Relaxed structures: MoP

Superlattices of MoP and CrP were built with (0001) interfaces. Each has n planes of Mo and then n of Cr, and n was varied. Each stands free: its atoms and lattice relaxed, so the two kinds of layer share one in-plane lattice. The two pure crystals are given unstrained, in the same structure.

MoP (P63/mmc), relaxed in r2SCAN (our DFT code):
{"group": "P6_3/mmc", "cell": {"a": 3.229, "c": 6.399}, "sites": [["Mo", "2a", 0, 0, 0], ["P", "2c", "1/3", "2/3", 0.25]]}

MoP (P63/mmc), relaxed in r2SCAN-L (VASP):
{"group": "P6_3/mmc", "cell": {"a": 3.244, "c": 6.419}, "sites": [["Mo", "2a", 0, 0, 0], ["P", "2c", "1/3", "2/3", 0.25]]}

MoP (P63/mmc), relaxed in HSEsol (our DFT code):
{"group": "P6_3/mmc", "cell": {"a": 3.171, "c": 6.375}, "sites": [["Mo", "2a", 0, 0, 0], ["P", "2c", "1/3", "2/3", 0.25]]}

CrMoP2 (P-3m1), 1 + 1 superlattice, relaxed in PBEsol (VASP):
{"group": "P-3m1", "cell": {"a": 3.132, "c": 6.148}, "sites": [["Cr", "1a", 0, 0, 0], ["Mo", "1b", 0, 0, 0.5], ["P", "2d", "1/3", "2/3", 0.2339]]}

CrMoP2 (P-3m1), 1 + 1 superlattice, relaxed in LDA (Quantum ESPRESSO):
{"group": "P-3m1", "cell": {"a": 3.114, "c": 6.106}, "sites": [["Cr", "1a", 0, 0, 0], ["Mo", "1b", 0, 0, 0.5], ["P", "2d", "1/3", "2/3", 0.2336]]}

CrMoP2 (P-3m1), 1 + 1 superlattice, relaxed in r2SCAN-L (VASP):
{"group": "P-3m1", "cell": {"a": 3.183, "c": 6.16}, "sites": [["Cr", "1a", 0, 0, 0], ["Mo", "1b", 0, 0, 0.5], ["P", "2d", "1/3", "2/3", 0.2345]]}

CrMoP2 (P-3m1), 1 + 1 superlattice, relaxed in HSE06 (our DFT code):
{"group": "P-3m1", "cell": {"a": 3.123, "c": 6.159}, "sites": [["Cr", "1a", 0, 0, 0], ["Mo", "1b", 0, 0, 0.5], ["P", "2d", "1/3", "2/3", 0.2353]]}

CrMoP2 (P-3m1), 1 + 1 superlattice, relaxed in HSEsol (our DFT code):
{"group": "P-3m1", "cell": {"a": 3.099, "c": 6.129}, "sites": [["Cr", "1a", 0, 0, 0], ["Mo", "1b", 0, 0, 0.5], ["P", "2d", "1/3", "2/3", 0.2346]]}

CrMoP2 (P-6m2), 2 + 2 superlattice, relaxed in PBEsol (VASP):
{"group": "P-6m2", "cell": {"a": 3.133, "c": 12.29}, "sites": [["Cr", "2g", 0, 0, 0.1182], ["Mo", "2g", 0, 0, 0.3679], ["P", "1c", "1/3", "2/3", 0], ["P", "1d", "1/3", "2/3", 0.5], ["P", "2i", "2/3", "1/3", 0.2343]]}

CrMoP2 (P-6m2), 2 + 2 superlattice, relaxed in r2SCAN-L (VASP):
{"group": "P-6m2", "cell": {"a": 3.184, "c": 12.311}, "sites": [["Cr", "2g", 0, 0, 0.1183], ["Mo", "2g", 0, 0, 0.368], ["P", "1c", "1/3", "2/3", 0], ["P", "1d", "1/3", "2/3", 0.5], ["P", "2i", "2/3", "1/3", 0.2347]]}

CrMoP2 (P-6m2), 2 + 2 superlattice, relaxed in HSE06 (our DFT code):
{"group": "P-6m2", "cell": {"a": 3.123, "c": 12.317}, "sites": [["Cr", "2g", 0, 0, 0.1186], ["Mo", "2g", 0, 0, 0.3682], ["P", "1c", "1/3", "2/3", 0], ["P", "1d", "1/3", "2/3", 0.5], ["P", "2i", "2/3", "1/3", 0.2356]]}

CrMoP2 (P-6m2), 2 + 2 superlattice, relaxed in HSEsol (our DFT code):
{"group": "P-6m2", "cell": {"a": 3.099, "c": 12.256}, "sites": [["Cr", "2g", 0, 0, 0.1184], ["Mo", "2g", 0, 0, 0.3679], ["P", "1c", "1/3", "2/3", 0], ["P", "1d", "1/3", "2/3", 0.5], ["P", "2i", "2/3", "1/3", 0.2349]]}

CrMoP2 (P-3m1), 3 + 3 superlattice, relaxed in r2SCAN (our DFT code):
{"group": "P-3m1", "cell": {"a": 3.167, "c": 18.441}, "sites": [["Cr", "1a", 0, 0, 0], ["Cr", "2c", 0, 0, 0.1581], ["Mo", "1b", 0, 0, 0.5], ["Mo", "2c", 0, 0, 0.3245], ["P", "2d", "1/3", "2/3", 0.2352], ["P", "2d", "1/3", "2/3", 0.5882], ["P", "2d", "1/3", "2/3", 0.9215]]}

CrMoP2 (P-3m1), 3 + 3 superlattice, relaxed in PBEsol (VASP):
{"group": "P-3m1", "cell": {"a": 3.133, "c": 18.444}, "sites": [["Cr", "1a", 0, 0, 0], ["Cr", "2c", 0, 0, 0.1577], ["Mo", "1b", 0, 0, 0.5], ["Mo", "2c", 0, 0, 0.3241], ["P", "2d", "1/3", "2/3", 0.2347], ["P", "2d", "1/3", "2/3", 0.5884], ["P", "2d", "1/3", "2/3", 0.9216]]}

CrMoP2 (P-3m1), 3 + 3 superlattice, relaxed in r2SCAN-L (VASP):
{"group": "P-3m1", "cell": {"a": 3.184, "c": 18.47}, "sites": [["Cr", "1a", 0, 0, 0], ["Cr", "2c", 0, 0, 0.1578], ["Mo", "1b", 0, 0, 0.5], ["Mo", "2c", 0, 0, 0.3243], ["P", "2d", "1/3", "2/3", 0.235], ["P", "2d", "1/3", "2/3", 0.5883], ["P", "2d", "1/3", "2/3", 0.9216]]}

CrMoP2 (P-3m1), 3 + 3 superlattice, relaxed in HSE06 (our DFT code):
{"group": "P-3m1", "cell": {"a": 3.122, "c": 18.481}, "sites": [["Cr", "1a", 0, 0, 0], ["Cr", "2c", 0, 0, 0.1582], ["Mo", "1b", 0, 0, 0.5], ["Mo", "2c", 0, 0, 0.3246], ["P", "2d", "1/3", "2/3", 0.236], ["P", "2d", "1/3", "2/3", 0.5879], ["P", "2d", "1/3", "2/3", 0.9212]]}

CrMoP2 (P-3m1), 3 + 3 superlattice, relaxed in HSEsol (our DFT code):
{"group": "P-3m1", "cell": {"a": 3.099, "c": 18.388}, "sites": [["Cr", "1a", 0, 0, 0], ["Cr", "2c", 0, 0, 0.1579], ["Mo", "1b", 0, 0, 0.5], ["Mo", "2c", 0, 0, 0.3243], ["P", "2d", "1/3", "2/3", 0.2353], ["P", "2d", "1/3", "2/3", 0.5881], ["P", "2d", "1/3", "2/3", 0.9214]]}

CrMoP2 (P-6m2), 4 + 4 superlattice, relaxed in r2SCAN (our DFT code):
{"group": "P-6m2", "cell": {"a": 3.166, "c": 24.602}, "sites": [["Cr", "2g", 0, 0, 0.0592], ["Cr", "2g", 0, 0, 0.1777], ["Mo", "2g", 0, 0, 0.3024], ["Mo", "2g", 0, 0, 0.4343], ["P", "1e", "2/3", "1/3", 0], ["P", "1f", "2/3", "1/3", 0.5], ["P", "2h", "1/3", "2/3", 0.118], ["P", "2h", "1/3", "2/3", 0.3679], ["P", "2i", "2/3", "1/3", 0.2356]]}

CrMoP2 (P-6m2), 4 + 4 superlattice, relaxed in PBEsol (VASP):
{"group": "P-6m2", "cell": {"a": 3.131, "c": 24.621}, "sites": [["Cr", "2g", 0, 0, 0.0591], ["Cr", "2g", 0, 0, 0.1773], ["Mo", "2g", 0, 0, 0.3021], ["Mo", "2g", 0, 0, 0.434], ["P", "1e", "2/3", "1/3", 0], ["P", "1f", "2/3", "1/3", 0.5], ["P", "2h", "1/3", "2/3", 0.1178], ["P", "2h", "1/3", "2/3", 0.3677], ["P", "2i", "2/3", "1/3", 0.2351]]}

CrMoP2 (P-6m2), 4 + 4 superlattice, relaxed in r2SCAN-L (VASP):
{"group": "P-6m2", "cell": {"a": 3.184, "c": 24.637}, "sites": [["Cr", "2g", 0, 0, 0.0592], ["Cr", "2g", 0, 0, 0.1775], ["Mo", "2g", 0, 0, 0.3023], ["Mo", "2g", 0, 0, 0.4343], ["P", "1e", "2/3", "1/3", 0], ["P", "1f", "2/3", "1/3", 0.5], ["P", "2h", "1/3", "2/3", 0.1179], ["P", "2h", "1/3", "2/3", 0.3679], ["P", "2i", "2/3", "1/3", 0.2354]]}

CrMoP2 (P-6m2), 4 + 4 superlattice, relaxed in HSE06 (our DFT code):
{"group": "P-6m2", "cell": {"a": 3.122, "c": 24.64}, "sites": [["Cr", "2g", 0, 0, 0.0593], ["Cr", "2g", 0, 0, 0.1779], ["Mo", "2g", 0, 0, 0.3027], ["Mo", "2g", 0, 0, 0.4342], ["P", "1e", "2/3", "1/3", 0], ["P", "1f", "2/3", "1/3", 0.5], ["P", "2h", "1/3", "2/3", 0.1183], ["P", "2h", "1/3", "2/3", 0.3682], ["P", "2i", "2/3", "1/3", 0.2362]]}

CrMoP2 (P-6m2), 4 + 4 superlattice, relaxed in HSEsol (our DFT code):
{"group": "P-6m2", "cell": {"a": 3.099, "c": 24.521}, "sites": [["Cr", "2g", 0, 0, 0.0592], ["Cr", "2g", 0, 0, 0.1776], ["Mo", "2g", 0, 0, 0.3023], ["Mo", "2g", 0, 0, 0.4342], ["P", "1e", "2/3", "1/3", 0], ["P", "1f", "2/3", "1/3", 0.5], ["P", "2h", "1/3", "2/3", 0.118], ["P", "2h", "1/3", "2/3", 0.368], ["P", "2i", "2/3", "1/3", 0.2356]]}

CrP (P63/mmc), relaxed in r2SCAN (our DFT code):
{"group": "P6_3/mmc", "cell": {"a": 3.074, "c": 5.943}, "sites": [["Cr", "2a", 0, 0, 0], ["P", "2c", "1/3", "2/3", 0.25]]}

CrP (P63/mmc), relaxed in r2SCAN-L (VASP):
{"group": "P6_3/mmc", "cell": {"a": 3.094, "c": 5.947}, "sites": [["Cr", "2a", 0, 0, 0], ["P", "2c", "1/3", "2/3", 0.25]]}

CrP (P63/mmc), relaxed in HSE06 (our DFT code):
{"group": "P6_3/mmc", "cell": {"a": 3.026, "c": 5.941}, "sites": [["Cr", "2a", 0, 0, 0], ["P", "2c", "1/3", "2/3", 0.25]]}

CrP (P63/mmc), relaxed in HSEsol (our DFT code):
{"group": "P6_3/mmc", "cell": {"a": 2.999, "c": 5.909}, "sites": [["Cr", "2a", 0, 0, 0], ["P", "2c", "1/3", "2/3", 0.25]]}
